Relaxed structures: MgCdZn2O4

In MgCdZn2O4, one Cd atom in 4 was replaced by Al, Ag or In. All runs used one cell of 32 atoms, in which the atoms and the lattice relaxed.

MgCdZn2O4 (P2/m), relaxed in r2SCAN:
{"group": "P2/m", "cell": {"a": 5.354, "b": 3.09, "c": 5.398, "beta": 109.56}, "sites": [["Cd", "1f", 0, 0.5, 0.5], ["Mg", "1a", 0, 0, 0], ["O", "2m", 0.267, 0, 0.7714], ["O", "2n", 0.2544, 0.5, 0.2387], ["Zn", "1e", 0.5, 0.5, 0], ["Zn", "1g", 0.5, 0, 0.5]]}

MgCdZn2O4 (P2/m), relaxed in HSE06:
{"group": "P2/m", "cell": {"a": 5.36, "b": 3.093, "c": 5.394, "beta": 109.54}, "sites": [["Cd", "1f", 0, 0.5, 0.5], ["Mg", "1a", 0, 0, 0], ["O", "2m", 0.2661, 0, 0.7701], ["O", "2n", 0.2538, 0.5, 0.239], ["Zn", "1e", 0.5, 0.5, 0], ["Zn", "1g", 0.5, 0, 0.5]]}

Al substituting for Cd in MgCdZn2O4 (P2/m), 1 in 4, relaxed in r2SCAN:
{"group": "C2/m", "cell": {"a": 10.553, "b": 12.507, "c": 6.219, "beta": 125.63}, "sites": [["Al", "2d", 0, 0.5, 0.5], ["Cd", "2c", 0, 0, 0.5], ["Cd", "4h", 0, 0.2472, 0.5], ["Mg", "8j", 0.2445, 0.3771, 0.9903], ["O", "4i", 0.2291, 0.5, 0.7331], ["O", "4i", 0.237, 0.5, 0.2271], ["O", "8j", 0.0003, 0.1217, 0.7732], ["O", "8j", 0.0008, 0.3917, 0.2745], ["O", "8j", 0.2319, 0.2578, 0.2228], ["Zn", "2a", 0, 0, 0], ["Zn", "2b", 0, 0.5, 0], ["Zn", "4g", 0, 0.2424, 0], ["Zn", "8j", 0.2443, 0.3779, 0.4889]]}

Al substituting for Cd in MgCdZn2O4 (P2/m), 1 in 4, relaxed in PBEsol:
{"group": "C2/m", "cell": {"a": 10.545, "b": 12.495, "c": 6.21, "beta": 125.6}, "sites": [["Al", "2d", 0, 0.5, 0.5], ["Cd", "2c", 0, 0, 0.5], ["Cd", "4h", 0, 0.2473, 0.5], ["Mg", "8j", 0.2452, 0.3768, 0.991], ["O", "4i", 0.2294, 0.5, 0.7339], ["O", "4i", 0.2372, 0.5, 0.2278], ["O", "8j", 0.0009, 0.1218, 0.2277], ["O", "8j", 0.0013, 0.3914, 0.2741], ["O", "8j", 0.232, 0.2577, 0.2233], ["Zn", "2a", 0, 0, 0], ["Zn", "2b", 0, 0.5, 0], ["Zn", "4g", 0, 0.2438, 0], ["Zn", "8j", 0.245, 0.3778, 0.4901]]}

Ag substituting for Cd in MgCdZn2O4 (P2/m), 1 in 4, spin-polarized, relaxed in r2SCAN:
{"group": "C2/m", "cell": {"a": 10.724, "b": 12.293, "c": 6.188, "beta": 124.67}, "sites": [["Ag", "2d", 0, 0.5, 0.5], ["Cd", "2c", 0, 0, 0.5], ["Cd", "4h", 0, 0.2519, 0.5], ["Mg", "8j", 0.2489, 0.3754, 0.9985], ["O", "4i", 0.2377, 0, 0.2357], ["O", "4i", 0.243, 0.5, 0.2412], ["O", "8j", 0.0035, 0.3738, 0.7787], ["O", "8j", 0.0043, 0.1255, 0.7735], ["O", "8j", 0.2436, 0.2493, 0.2417], ["Zn", "2a", 0, 0, 0], ["Zn", "2b", 0, 0.5, 0], ["Zn", "4g", 0, 0.2484, 0], ["Zn", "8j", 0.2476, 0.3755, 0.4982]]}

Ag substituting for Cd in MgCdZn2O4 (P2/m), 1 in 4, spin-polarized, relaxed in PBEsol:
{"group": "C2/m", "cell": {"a": 10.709, "b": 12.295, "c": 6.183, "beta": 124.79}, "sites": [["Ag", "2d", 0, 0.5, 0.5], ["Cd", "2c", 0, 0, 0.5], ["Cd", "4h", 0, 0.2521, 0.5], ["Mg", "8j", 0.2487, 0.3755, 0.9982], ["O", "4i", 0.2371, 0, 0.2351], ["O", "4i", 0.243, 0.5, 0.2406], ["O", "8j", 0.0022, 0.3741, 0.7774], ["O", "8j", 0.0029, 0.1257, 0.7721], ["O", "8j", 0.2434, 0.2494, 0.2411], ["Zn", "2a", 0, 0, 0], ["Zn", "2b", 0, 0.5, 0], ["Zn", "4g", 0, 0.2484, 0], ["Zn", "8j", 0.248, 0.3756, 0.4986]]}

Ag substituting for Cd in MgCdZn2O4 (P2/m), 1 in 4, spin-polarized, relaxed in HSE06:
{"group": "C2/m", "cell": {"a": 10.738, "b": 12.31, "c": 6.19, "beta": 124.77}, "sites": [["Ag", "2d", 0, 0.5, 0.5], ["Cd", "2c", 0, 0, 0.5], ["Cd", "4h", 0, 0.2517, 0.5], ["Mg", "8j", 0.2488, 0.3754, 0.9984], ["O", "4i", 0.2397, 0, 0.2373], ["O", "4i", 0.2434, 0.5, 0.2414], ["O", "8j", 0.0033, 0.3741, 0.7771], ["O", "8j", 0.0041, 0.1253, 0.7723], ["O", "8j", 0.2442, 0.2492, 0.242], ["Zn", "2a", 0, 0, 0], ["Zn", "2b", 0, 0.5, 0], ["Zn", "4g", 0, 0.248, 0], ["Zn", "8j", 0.2478, 0.3755, 0.4981]]}

In substituting for Cd in MgCdZn2O4 (P2/m), 1 in 4, relaxed in r2SCAN:
{"group": "C2/m", "cell": {"a": 10.723, "b": 12.452, "c": 6.225, "beta": 124.94}, "sites": [["Cd", "2c", 0, 0, 0.5], ["Cd", "4h", 0, 0.2473, 0.5], ["In", "2d", 0, 0.5, 0.5], ["Mg", "8j", 0.2488, 0.1254, 0.9982], ["O", "4i", 0.2407, 0.5, 0.2367], ["O", "4i", 0.2477, 0.5, 0.7526], ["O", "8j", 0.0024, 0.124, 0.7747], ["O", "8j", 0.0025, 0.3796, 0.7602], ["O", "8j", 0.2388, 0.2519, 0.2341], ["Zn", "2a", 0, 0, 0], ["Zn", "2b", 0, 0.5, 0], ["Zn", "4g", 0, 0.2495, 0], ["Zn", "8j", 0.2475, 0.1258, 0.5014]]}

In substituting for Cd in MgCdZn2O4 (P2/m), 1 in 4, relaxed in PBEsol:
{"group": "C2/m", "cell": {"a": 10.714, "b": 12.444, "c": 6.216, "beta": 124.93}, "sites": [["Cd", "2c", 0, 0, 0.5], ["Cd", "4h", 0, 0.2473, 0.5], ["In", "2d", 0, 0.5, 0.5], ["Mg", "8j", 0.2486, 0.1254, 0.9977], ["O", "4i", 0.2407, 0.5, 0.2374], ["O", "4i", 0.2481, 0.5, 0.7531], ["O", "8j", 0.0016, 0.124, 0.7742], ["O", "8j", 0.0018, 0.3793, 0.7603], ["O", "8j", 0.2388, 0.2517, 0.2347], ["Zn", "2a", 0, 0, 0], ["Zn", "2b", 0, 0.5, 0], ["Zn", "4g", 0, 0.2498, 0], ["Zn", "8j", 0.2475, 0.1259, 0.5011]]}
